Relaxed structures: WTaS4

In WTaS4, one S atom in 16 (next to 3 Ta) was replaced by P, As or Br. All runs used one cell of 24 atoms, in which the atoms and the lattice relaxed.

P substituting for S (next to 3 Ta) in WTaS4 (P-6m2), 1 in 16, relaxed in rev-vdW-DF2 (VASP):
{"group": "P3m1", "cell": {"a": 6.493, "c": 12.267}, "sites": [["P", "1a", 0, 0, 0.6337], ["S", "1a", 0, 0, 0.368], ["S", "1c", "2/3", "1/3", 0.1257], ["S", "1c", "2/3", "1/3", 0.8732], ["S", "3d", 0.1662, 0.3324, 0.8732], ["S", "3d", 0.1669, 0.3338, 0.1259], ["S", "3d", 0.5001, 0.0001, 0.3703], ["S", "3d", 0.5003, 0.0006, 0.6299], ["Ta", "1c", "2/3", "1/3", 0.5001], ["Ta", "3d", 0.1642, 0.3284, 0.5011], ["W", "1a", 0, 0, 0], ["W", "3d", 0.5, 0, 0.9994]]}

As substituting for S (next to 3 Ta) in WTaS4 (P-6m2), 1 in 16, relaxed in rev-vdW-DF2 (VASP):
{"group": "P3m1", "cell": {"a": 6.476, "c": 12.409}, "sites": [["As", "1a", 0, 0, 0.6498], ["S", "1a", 0, 0, 0.3659], ["S", "1c", "2/3", "1/3", 0.1263], ["S", "1c", "2/3", "1/3", 0.8757], ["S", "3d", 0.0006, 0.5003, 0.6255], ["S", "3d", 0.0023, 0.5011, 0.3691], ["S", "3d", 0.1667, 0.3333, 0.8761], ["S", "3d", 0.1667, 0.3334, 0.1263], ["Ta", "1c", "2/3", "1/3", 0.4988], ["Ta", "3d", 0.1633, 0.3265, 0.4959], ["W", "1a", 0, 0, 0.0012], ["W", "3d", 0.5001, 0.0002, 0.0011]]}

Br substituting for S (next to 3 Ta) in WTaS4 (P-6m2), 1 in 16, relaxed in rev-vdW-DF2 (VASP):
{"group": "P3m1", "cell": {"a": 6.499, "c": 12.408}, "sites": [["Br", "1a", 0, 0, 0.6406], ["S", "1a", 0, 0, 0.3773], ["S", "1c", "2/3", "1/3", 0.127], ["S", "1c", "2/3", "1/3", 0.8769], ["S", "3d", 0.1664, 0.3329, 0.1269], ["S", "3d", 0.1671, 0.3343, 0.8773], ["S", "3d", 0.5007, 0.0014, 0.366], ["S", "3d", 0.5012, 0.0023, 0.6257], ["Ta", "1c", "2/3", "1/3", 0.4953], ["Ta", "3d", 0.1753, 0.3506, 0.4956], ["W", "1a", 0, 0, 0.0018], ["W", "3d", 0.5001, 0.0003, 0.0022]]}
